Relaxed structures: InGa3N4

The amount of Sn in InGa3N4 was varied, by putting it in place of one Ga atom (site 3 of 3) in cells of 32 and 16 atoms. In each cell the atoms and the lattice relaxed.

InGa3N4 (Pmn21), relaxed in PBEsol (VASP):
{"group": "Pmn2_1", "cell": {"a": 3.256, "b": 11.363, "c": 5.317}, "sites": [["Ga", "2a", 0, 0.4547, 0.5018], ["Ga", "2a", 0, 0.7965, 0.9985], ["Ga", "2a", 0, 0.9645, 0.5026], ["In", "2a", 0, 0.2919, 0.0003], ["N", "2a", 0, 0.2888, 0.5956], ["N", "2a", 0, 0.4714, 0.1345], ["N", "2a", 0, 0.8072, 0.6364], ["N", "2a", 0, 0.9569, 0.1304]]}

Sn substituting for Ga (site 3 of 3) in InGa3N4 (Pmn21), 8.33% Sn, relaxed in PBEsol (VASP):
32
Lattice="-3.2848 -0.0029 -5.3735 3.2848 -0.0029 -5.3735 0 -11.4566 -0.0063" pbc="T T T"
N 0 -6.079 -10.111
N 0 -0.502 -10.042
Sn 0 -6.258 -8.037
Ga 0 -0.409 -8.049
N 0 -8.264 -7.502
N -1.648 -10.985 -7.363
N 1.648 -10.985 -7.363
N -1.719 -5.345 -7.305
N 1.719 -5.345 -7.305
N 0 -2.197 -7.323
Ga -1.644 -11.067 -5.368
Ga 1.644 -11.067 -5.368
Ga 0 -2.321 -5.39
In 0 -8.141 -5.318
Ga -1.636 -5.175 -5.347
Ga 1.636 -5.175 -5.347
N -1.642 -3.291 -4.862
N 1.642 -3.291 -4.862
N 0 -6.049 -4.657
N 0 -0.495 -4.672
N -1.657 -9.271 -4.646
N 1.657 -9.271 -4.646
Ga -1.631 -9.177 -2.714
Ga 1.631 -9.177 -2.714
Ga 0 -6.252 -2.688
In -1.634 -3.287 -2.697
In 1.634 -3.287 -2.697
Ga 0 -0.41 -2.677
N 0 -8.162 -2.221
N 0 -2.187 -1.944
In 0 -8.157 -0.059
Ga 0 -2.321 -0.013

Sn substituting for Ga (site 3 of 3) in InGa3N4 (Pmn21), 16.7% Sn, relaxed in PBEsol (VASP):
16
Lattice="-3.3056 0 0 0 0.0059 -5.4186 0 -11.5812 0.0127" pbc="T T T"
Ga -1.653 -11.188 -5.385
In 0 -8.266 -5.383
Ga -1.653 -5.175 -5.4
N -1.653 -3.287 -4.898
N 0 -6.105 -4.821
N 0 -0.495 -4.699
N -1.653 -9.39 -4.645
Ga -1.653 -9.328 -2.706
Sn 0 -6.349 -2.707
In -1.653 -3.257 -2.73
Ga 0 -0.41 -2.689
N 0 -8.397 -2.134
N -1.653 -11.13 -1.974
N 0 -2.191 -1.954
N -1.653 -5.297 -1.942
Ga 0 -2.327 -0.017
